Pd2AuAgSn (P3m1)

Pd2AuAgSn was derived from Pd2AuInSn (P3m1; itself made from Pd2AuSn2 by substitution) by replacing In by Ag.

r2SCAN: meta-GGA DFT, gave the structure
PBEsol: plane-wave DFT, relaxed for itself

Computing times, on virtual CPUs of a shared Intel Xeon (Granite Rapids) server
Method | k-points | Work | Runs | Total CPU time
r2SCAN | 9×9×6 | 5 cells of 5 atoms, relaxed, with plasma energy | 38 | 4.1 h
PBEsol | 9×9×6 | 5 cells of 5 atoms, relaxed, some with phonons, elastic constants, plasma energy and resistivity | 212 | 16 h
r2SCAN+SOC | 9×9×6 | 5 cells of 5 atoms, fixed geometry | 20 | 55 min
This crystal was computed as one of a series. A total includes any relaxation, mostly from another method's geometry, and further runs for band edges, spin states, other properties or references, whose cells and meshes can differ.

The plasma energy is the unscreened one, from the bands' slopes on the Fermi surface, which was sampled on a fine grid of its own, and not on the k-mesh. It is not the plasmon's energy, which is shifted by transitions between bands. Among metals that have been measured, Drude fits to optical data mostly come within 10% of such values for simple and noble metals. They are up to about 40% lower for transition metals and their compounds, and lower still for strongly correlated ones. The mean over directions is a root mean square. Spin-orbit coupling can matter with Au: in tests on metals with 5d elements, it lowered the plasma energy by 5% typically and 17% at most. The product ρλ of resistivity and mean free path follows from the Fermi surface alone, which was sampled on a fine grid of its own, and not on the k-mesh. It assumes one mean free path λ for all electrons, and gives neither ρ nor λ by itself. The smaller it is, the less resistivity a thin film's or wire's surfaces add. As a guide to real films it is rough: among metals that have been measured, fits to resistivity against thickness match it for some, and are larger for most, at times tenfold. The mean over directions is a harmonic one. Spin-orbit coupling can matter with Au: in tests on W and Pt, it raised ρλ by 10 to 25%.

The crystal is trigonal (P3m1). Its primitive cell in extended XYZ format, in Å:
5
Lattice="4.4341 0 0 -2.2171 3.8401 0 0 0 5.5451" pbc="T T T"
Pd 0 0 4.363
Pd 2.217 1.28 2.84
Ag 0 0 1.55
Sn 0 2.56 3.603
Au 2.217 1.28 0.121

Method | Formation energy (eV/atom) | Volume per atom (Å³) | Drude plasma energy (mean over directions), in eV | Resistivity times mean free path, ρλ (mean over directions), in 10⁻¹⁶ Ω m²
r2SCAN | −0.197 | 18.88 | 6.30 | 11.1
PBEsol | −0.192 | 18.39 | 6.26 | 10.5

It has no band gap in r2SCAN, and the states at the Fermi level are mainly Sn p and Pd d.

At 0 K, PBEsol finds an imaginary vibration in a supercell of 90 atoms, which may only come from too few k-points.